Relaxed structures: Ba2ZrPbO6

Biaxial strain was applied to Ba2ZrPbO6 in the (110) plane. Positive strain is tensile. Indices refer to the conventional cell of the ordered crystal (P4/mmm). On the cubic axes of the simpler crystal in which Zr and Pb aren't told apart, (110) is of the type {100}. The atoms and the rest of the lattice relaxed, so that the only stress is the imposed one.

Ba2ZrPbO6 (P4/mmm), relaxed in vdW-DF-C09 (SIESTA):
{"group": "P4/mmm", "cell": {"a": 6.0, "c": 4.264}, "sites": [["Ba", "2e", 0, 0.5, 0.5], ["O", "1b", 0, 0, 0.5], ["O", "1d", 0.5, 0.5, 0.5], ["O", "4j", 0.2436, 0.2436, 0], ["Pb", "1c", 0.5, 0.5, 0], ["Zr", "1a", 0, 0, 0]]}

Ba2ZrPbO6 (P4/mmm), -1% biaxial strain in the (110) plane, relaxed in PBE (GPAW):
{"group": "Cmmm", "cell": {"a": 8.447, "b": 8.586, "c": 4.245}, "sites": [["Ba", "4f", 0.25, 0.25, 0.5], ["O", "2c", 0, 0.5, 0.5], ["O", "2d", 0, 0, 0.5], ["O", "4g", 0.245, 0, 0], ["O", "4i", 0, 0.2441, 0], ["Pb", "2b", 0, 0.5, 0], ["Zr", "2a", 0, 0, 0]]}

Ba2ZrPbO6 (P4/mmm), -1% biaxial strain in the (110) plane, relaxed in vdW-DF-C09 (SIESTA):
{"group": "Cmmm", "cell": {"a": 8.401, "b": 8.53, "c": 4.222}, "sites": [["Ba", "4f", 0.25, 0.25, 0.5], ["O", "2c", 0, 0.5, 0.5], ["O", "2d", 0, 0, 0.5], ["O", "4g", 0.2441, 0, 0], ["O", "4i", 0, 0.2434, 0], ["Pb", "2b", 0, 0.5, 0], ["Zr", "2a", 0, 0, 0]]}

Ba2ZrPbO6 (P4/mmm), -0.5% biaxial strain in the (110) plane, relaxed in PBE (GPAW):
{"group": "Cmmm", "cell": {"a": 8.489, "b": 8.558, "c": 4.266}, "sites": [["Ba", "4f", 0.25, 0.25, 0.5], ["O", "2c", 0, 0.5, 0.5], ["O", "2d", 0, 0, 0.5], ["O", "4g", 0.2447, 0, 0], ["O", "4i", 0, 0.2443, 0], ["Pb", "2b", 0, 0.5, 0], ["Zr", "2a", 0, 0, 0]]}

Ba2ZrPbO6 (P4/mmm), -0.5% biaxial strain in the (110) plane, relaxed in vdW-DF-C09 (SIESTA):
{"group": "Cmmm", "cell": {"a": 8.443, "b": 8.507, "c": 4.243}, "sites": [["Ba", "4f", 0.25, 0.25, 0.5], ["O", "2c", 0, 0.5, 0.5], ["O", "2d", 0, 0, 0.5], ["O", "4g", 0.2439, 0, 0], ["O", "4i", 0, 0.2435, 0], ["Pb", "2b", 0, 0.5, 0], ["Zr", "2a", 0, 0, 0]]}

Ba2ZrPbO6 (P4/mmm), +0.5% biaxial strain in the (110) plane, relaxed in PBE (GPAW):
{"group": "Cmmm", "cell": {"a": 8.506, "b": 8.575, "c": 4.309}, "sites": [["Ba", "4f", 0.25, 0.25, 0.5], ["O", "2c", 0, 0.5, 0.5], ["O", "2d", 0, 0, 0.5], ["O", "4g", 0.2446, 0, 0], ["O", "4i", 0, 0.2441, 0], ["Pb", "2b", 0, 0.5, 0], ["Zr", "2a", 0, 0, 0]]}

Ba2ZrPbO6 (P4/mmm), +0.5% biaxial strain in the (110) plane, relaxed in vdW-DF-C09 (SIESTA):
{"group": "Cmmm", "cell": {"a": 8.464, "b": 8.528, "c": 4.286}, "sites": [["Ba", "4f", 0.25, 0.25, 0.5], ["O", "2c", 0, 0.5, 0.5], ["O", "2d", 0, 0, 0.5], ["O", "4g", 0.2437, 0, 0], ["O", "4i", 0, 0.2434, 0], ["Pb", "2b", 0, 0.5, 0], ["Zr", "2a", 0, 0, 0]]}

Ba2ZrPbO6 (P4/mmm), +1% biaxial strain in the (110) plane, relaxed in PBE (GPAW):
{"group": "Cmmm", "cell": {"a": 8.482, "b": 8.617, "c": 4.331}, "sites": [["Ba", "4f", 0.25, 0.25, 0.5], ["O", "2c", 0, 0.5, 0.5], ["O", "2d", 0, 0, 0.5], ["O", "4g", 0.2447, 0, 0], ["O", "4i", 0, 0.2438, 0], ["Pb", "2b", 0, 0.5, 0], ["Zr", "2a", 0, 0, 0]]}

Ba2ZrPbO6 (P4/mmm), +1% biaxial strain in the (110) plane, relaxed in vdW-DF-C09 (SIESTA):
{"group": "Cmmm", "cell": {"a": 8.444, "b": 8.571, "c": 4.307}, "sites": [["Ba", "4f", 0.25, 0.25, 0.5], ["O", "2c", 0, 0.5, 0.5], ["O", "2d", 0, 0, 0.5], ["O", "4g", 0.2438, 0, 0], ["O", "4i", 0, 0.2431, 0], ["Pb", "2b", 0, 0.5, 0], ["Zr", "2a", 0, 0, 0]]}

Ba2ZrPbO6 (P4/mmm), +1% biaxial strain in the (110) plane, other dimensions held, relaxed in PBE (GPAW):
{"group": "Cmmm", "cell": {"a": 8.532, "b": 8.617, "c": 4.331}, "sites": [["Ba", "4f", 0.25, 0.25, 0.5], ["O", "2c", 0, 0.5, 0.5], ["O", "2d", 0, 0, 0.5], ["O", "4g", 0.2444, 0, 0], ["O", "4i", 0, 0.2438, 0], ["Pb", "2b", 0, 0.5, 0], ["Zr", "2a", 0, 0, 0]]}

Ba2ZrPbO6 (P4/mmm), +1% biaxial strain in the (110) plane, other dimensions held, relaxed in vdW-DF-C09 (SIESTA):
{"group": "Cmmm", "cell": {"a": 8.486, "b": 8.571, "c": 4.307}, "sites": [["Ba", "4f", 0.25, 0.25, 0.5], ["O", "2c", 0, 0.5, 0.5], ["O", "2d", 0, 0, 0.5], ["O", "4g", 0.2436, 0, 0], ["O", "4i", 0, 0.2431, 0], ["Pb", "2b", 0, 0.5, 0], ["Zr", "2a", 0, 0, 0]]}
